Crystal record: CoNi7Si2Ge2 (Pm)

The starting structure is that of Ni2Si (Pnma), with 1/8 of the Ni replaced by Co and 1/2 of the Si replaced by Ge in one ordered arrangement.

VASP relaxed the cell in r2SCAN, with PBE PAW potentials (Si, Co, Ni, Ge_d), a 500 eV cutoff, Gaussian smearing of 0.1 eV. A copy was also relaxed with PBEsol (VASP) and the machine-learned potential PET-OMat-S.

Computing times, on virtual CPUs of a shared Intel Xeon server
Method | k-points | One run
r2SCAN (VASP) | 7×9×5 | not given
r2SCAN (GPAW) | 7×9×5 | 12 min on 8 CPUs
PBEsol (VASP) | 7×9×5 | not given
PET-OMat-S | n/a | under 1 s on 1 CPU
One run is the wall time to compute the 12-atom cell from scratch, at fixed geometry with those k-points, plus any analysis of its bands, orbitals and charges, which differs between methods.

The properties listed below are for a state with no moment on Co or Ni. The density of states is a broadened average over interpolated bands, and can be 20% or more from the value at the Fermi level itself.

Method | Formation energy (eV/atom) | Volume per atom (Å³) | Bulk modulus (GPa) | Density of states within 0.4 eV of E_F (states/eV per atom)
r2SCAN | −0.372 | 11.09 | n/a | 0.44
PBEsol | −0.485 | 11.01 | n/a | 0.47
PET-OMat-S | −0.406 | 11.40 | 183 | n/a

It has no band gap in r2SCAN, and the states at the Fermi level are mainly Ni d and Co d.

At 0 K, PET-OMat-S finds no imaginary vibration in a supercell of 48 atoms.

The crystal is monoclinic, Pm (No. 6), with a = 5.062 Å, b = 3.701 Å, c = 7.104 Å, β = 90.4°. Its sites are Si 1a (0.276, 0, 0.616), 1b (0.714, 1/2, 0.387); Co 1b (0.051, 1/2, 0.789); Ni 1a (0.457, 0, 0.303), 1b (0.541, 1/2, 0.698), 1a (0.949, 0, 0.214), 1a (0.341, 0, 0.934), 1b (0.670, 1/2, 0.065), 1a (0.830, 0, 0.557), 1b (0.164, 1/2, 0.441); Ge 1a (0.797, 0, 0.884), 1b (0.211, 1/2, 0.113).